Crystal record: Si3GeS4 (Cm)

This crystal was derived from SiTe (Cmc21) by replacing 25% of the Si by Ge in an ordered pattern, then replacing Te by S.

Method
The geometry is from rVV10 (our DFT code, 420 eV cutoff) under symmetry constraints. Single-point runs followed with the hybrid HSE06 (our DFT code) and the hybrid B3LYP (our DFT code). Values from r2SCAN+rVV10 (our DFT code) follow a separate relaxation.

Computing times, on virtual CPUs of a shared AMD EPYC server
Method | k-points | One run
rVV10 (our DFT code) | 7×7×5 | 63 s on 1 CPU
r2SCAN+rVV10 (our DFT code) | 7×7×5 | 64 s on 1 CPU
HSE06 (our DFT code) | 4×4×3 | 63 s on 1 CPU
B3LYP (our DFT code) | 4×4×3 | 64 s on 1 CPU
One run is the wall time to compute the 8-atom cell from scratch, at fixed geometry with those k-points, plus any analysis of its bands, orbitals and charges, which differs between methods.

The formation energy's elemental references include the S8 molecule. B3LYP is a global hybrid with parameters that were fitted to molecules. The geometry comes from the rVV10 functional, which tends to make lattice constants too large, by up to about 3%.

Structure
{"space_group": "Cm (No. 8)", "abc_angstrom": [6.782, 8.074, 6.918], "angles": [90, 104.19, 90], "sites": [["Ge", "2a", 0.7008, 0, 0.9106], ["Si", "2a", 0.1963, 0, 0.8952], ["Si", "4b", 0.2481, 0.2424, 0.1014], ["S", "4b", 0.0496, 0.2506, 0.3071], ["S", "2a", 0.9015, 0, 0.6882], ["S", "2a", 0.3884, 0, 0.6889]]}

Stability
At 0 K, rVV10 finds no imaginary vibration at the zone centre, though local-orbital LDA in the program CP2K finds it unstable, with imaginary vibration at the zone centre (down to 44i cm⁻¹).

Properties
Property | Method and value
Band gap (eV) | rVV10 gives 0.03, HSE06 gives 0.73, r2SCAN+rVV10 gives 0.18, B3LYP gives 1.26
Formation energy (eV/atom) | rVV10 gives −0.454, r2SCAN+rVV10 gives −0.492
Volume per atom (Å³) | rVV10 gives 22.95, r2SCAN+rVV10 gives 22.59
Bulk modulus (GPa) | rVV10 gives 32
Shear modulus (GPa) | rVV10 gives 21
Highest TO phonon at Γ (cm⁻¹) | rVV10 gives 550, r2SCAN+rVV10 gives 581